Computed properties of CoNi2CuAl4 (Pmmm)

The starting structure is that of NiAl (Pm-3m), with 1/4 of the Ni replaced by Cu and 1/4 of the Ni replaced by Co in one ordered arrangement.

The geometry is from PBEsol (VASP, 500 eV cutoff) under symmetry constraints. Values from the machine-learned potential PET-OMat-S follow a separate relaxation.

Computing times, on virtual CPUs of a shared server
Method | k-points | One run
PBEsol (VASP) | 14×7×7 | 3.6 min on 1 CPU
PET-OMat-S | n/a | under 1 s on 1 CPU
One run is the wall time to compute the 8-atom cell from scratch, at fixed geometry with those k-points, plus any analysis of its bands, orbitals and charges, which differs between methods.

The density of states is a broadened average over interpolated bands, and can be 20% or more from the value at the Fermi level itself. The properties listed below are for a state with no moment on Co or Ni. The k-mesh alone can make changes of about 3% in the density of states, so its trend here is hardly resolved.

The crystal is orthorhombic (Pmmm). Its primitive cell in JSON:
{"lattice_angstrom": [[0.0, 0.0, -2.8624], [0.0, 5.7448, 0.0], [5.7814, 0.0, 0.0]], "species": ["Al", "Al", "Al", "Al", "Co", "Ni", "Ni", "Cu"], "fractional": [[0.5, 0.2473, 0.2429], [0.5, 0.2473, 0.7571], [0.5, 0.7527, 0.2429], [0.5, 0.7527, 0.7571], [0.0, 0.5, 0.0], [0.0, 0.0, 0.0], [0.0, 0.0, 0.5], [0.0, 0.5, 0.5]]}

At 0 K, PET-OMat-S finds no imaginary vibration in a supercell of 16 atoms.

Method | Formation energy (eV/atom) | Volume per atom (Å³) | Bulk modulus (GPa) | Density of states at E_F (states/eV per atom)
PBEsol | −0.550 | 11.88 | n/a | 0.46
PET-OMat-S | −0.529 | 12.21 | 150 | n/a

It has no band gap in PBEsol, and the states at the Fermi level are mainly Co d and Ni d. The force field EAM has no result, as it relaxes the parent to another structure.